Relaxed structures: Pb2NbTiO6

Biaxial strain was applied to Pb2NbTiO6 in the (110) plane. Positive strain is tensile. The atoms and the rest of the lattice relaxed, so that the only stress is the imposed one.

Pb2NbTiO6 (P4/mmm), +1.2% biaxial strain in the (110) plane, relaxed in LDA (VASP):
{"group": "Cmmm", "cell": {"a": 5.525, "b": 5.66, "c": 7.997}, "sites": [["Nb", "2b", 0, 0.5, 0], ["O", "4e", 0.25, 0.25, 0], ["O", "4f", 0.25, 0.25, 0.5], ["O", "4l", 0, 0.5, 0.2523], ["Pb", "4k", 0, 0, 0.2697], ["Ti", "2c", 0, 0.5, 0.5]]}

Pb2NbTiO6 (P4/mmm), +2.4% biaxial strain in the (110) plane, relaxed in LDA (VASP):
{"group": "Cmmm", "cell": {"a": 5.465, "b": 5.727, "c": 8.091}, "sites": [["Nb", "2b", 0, 0.5, 0], ["O", "4e", 0.25, 0.25, 0], ["O", "4f", 0.25, 0.25, 0.5], ["O", "4l", 0, 0.5, 0.2519], ["Pb", "4k", 0, 0, 0.2707], ["Ti", "2c", 0, 0.5, 0.5]]}

Pb2NbTiO6 (P4/mmm), +3.6% biaxial strain in the (110) plane, relaxed in LDA (VASP):
{"group": "Cmmm", "cell": {"a": 5.411, "b": 5.794, "c": 8.186}, "sites": [["Nb", "2b", 0, 0.5, 0], ["O", "4e", 0.25, 0.25, 0], ["O", "4f", 0.25, 0.25, 0.5], ["O", "4l", 0, 0.5, 0.2514], ["Pb", "4k", 0, 0, 0.2716], ["Ti", "2c", 0, 0.5, 0.5]]}

Pb2NbTiO6 (P4/mmm), +3.6% biaxial strain in the (110) plane, other dimensions held, relaxed in LDA (VASP):
{"group": "Cmmm", "cell": {"a": 5.593, "b": 5.794, "c": 8.186}, "sites": [["Nb", "2b", 0, 0.5, 0], ["O", "4e", 0.25, 0.25, 0], ["O", "4f", 0.25, 0.25, 0.5], ["O", "4l", 0, 0.5, 0.2512], ["Pb", "4k", 0, 0, 0.2721], ["Ti", "2c", 0, 0.5, 0.5]]}
